Relaxed structures: Sn2Si2CGe3

Shear strain was applied to Sn2Si2CGe3 between [001] and [010]. The strain is the decrease of the right angle between them, in hundredths of a radian. Indices refer to the conventional cell of the ordered crystal (Cmm2). Only the atoms relaxed in the strained cells.

Sn2Si2CGe3 (Cmm2), relaxed in r2SCAN (VASP):
{"group": "Cmm2", "cell": {"a": 7.698, "b": 7.891, "c": 5.603}, "sites": [["C", "2a", 0, 0, 0.2193], ["Ge", "2b", 0, 0.5, 0.2191], ["Ge", "4c", 0.25, 0.25, 0.7826], ["Si", "4d", 0.2183, 0, 0.0242], ["Sn", "4e", 0, 0.2304, 0.474]]}

Sn2Si2CGe3 (Cmm2), relaxed in PBEsol (VASP):
{"group": "Cmm2", "cell": {"a": 7.614, "b": 7.89, "c": 5.629}, "sites": [["C", "2a", 0, 0, 0.2204], ["Ge", "2b", 0, 0.5, 0.2175], ["Ge", "4c", 0.25, 0.25, 0.7853], ["Si", "4d", 0.2164, 0, 0.0253], ["Sn", "4e", 0, 0.2291, 0.4704]]}

Sn2Si2CGe3 (Cmm2), +1.5% shear strain between [001] and [010], relaxed in r2SCAN (VASP):
{"group": "Cm", "cell": {"a": 7.892, "b": 7.699, "c": 5.602, "beta": 90.86}, "sites": [["C", "2a", 0.4989, 0.5, 0.7807], ["Ge", "2a", 0.0001, 0.5, 0.781], ["Ge", "4b", 0.2521, 0.2494, 0.2174], ["Si", "4b", 0.0006, 0.2183, 0.9757], ["Sn", "2a", 0.2283, 0, 0.5268], ["Sn", "2a", 0.2674, 0.5, 0.5252]]}

Sn2Si2CGe3 (Cmm2), +1.5% shear strain between [001] and [010], relaxed in PBEsol (VASP):
{"group": "Cm", "cell": {"a": 7.89, "b": 7.619, "c": 5.625, "beta": 90.86}, "sites": [["C", "2a", 0.4986, 0.5, 0.7796], ["Ge", "2a", 0.0002, 0.5, 0.7823], ["Ge", "4b", 0.2524, 0.2489, 0.2149], ["Si", "4b", 0.0007, 0.2165, 0.9747], ["Sn", "2a", 0.2266, 0, 0.5307], ["Sn", "2a", 0.2685, 0.5, 0.5281]]}

Sn2Si2CGe3 (Cmm2), +3% shear strain between [001] and [010], relaxed in r2SCAN (VASP):
{"group": "Cm", "cell": {"a": 7.892, "b": 7.699, "c": 5.603, "beta": 91.72}, "sites": [["C", "2a", 0.4978, 0.5, 0.7807], ["Ge", "2a", 0.0002, 0.5, 0.7811], ["Ge", "4b", 0.2541, 0.2489, 0.2175], ["Si", "4b", 0.0011, 0.2182, 0.9757], ["Sn", "2a", 0.2262, 0, 0.5274], ["Sn", "2a", 0.2653, 0.5, 0.5244]]}

Sn2Si2CGe3 (Cmm2), +3% shear strain between [001] and [010], relaxed in PBEsol (VASP):
{"group": "Cm", "cell": {"a": 7.891, "b": 7.619, "c": 5.625, "beta": 91.72}, "sites": [["C", "2a", 0.4971, 0.5, 0.7797], ["Ge", "2a", 0.0002, 0.5, 0.7824], ["Ge", "4b", 0.255, 0.2477, 0.2149], ["Si", "4b", 0.0014, 0.2163, 0.9747], ["Sn", "2a", 0.224, 0, 0.5319], ["Sn", "2a", 0.2659, 0.5, 0.5267]]}

Sn2Si2CGe3 (Cmm2), +4.5% shear strain between [001] and [010], relaxed in r2SCAN (VASP):
{"group": "Cm", "cell": {"a": 7.894, "b": 7.699, "c": 5.604, "beta": 92.58}, "sites": [["C", "2a", 0.4968, 0.5, 0.7807], ["Ge", "2a", 0.0003, 0.5, 0.7813], ["Ge", "4b", 0.2561, 0.2483, 0.2176], ["Si", "4b", 0.0016, 0.218, 0.9756], ["Sn", "2a", 0.2242, 0, 0.528], ["Sn", "2a", 0.2632, 0.5, 0.5235]]}

Sn2Si2CGe3 (Cmm2), +4.5% shear strain between [001] and [010], relaxed in PBEsol (VASP):
{"group": "Cm", "cell": {"a": 7.892, "b": 7.619, "c": 5.626, "beta": 92.58}, "sites": [["C", "2a", 0.4956, 0.5, 0.7799], ["Ge", "2a", 0.0001, 0.5, 0.7827], ["Ge", "4b", 0.2577, 0.2465, 0.2149], ["Si", "4b", 0.0022, 0.216, 0.9747], ["Sn", "2a", 0.2212, 0, 0.5331], ["Sn", "2a", 0.2633, 0.5, 0.5253]]}
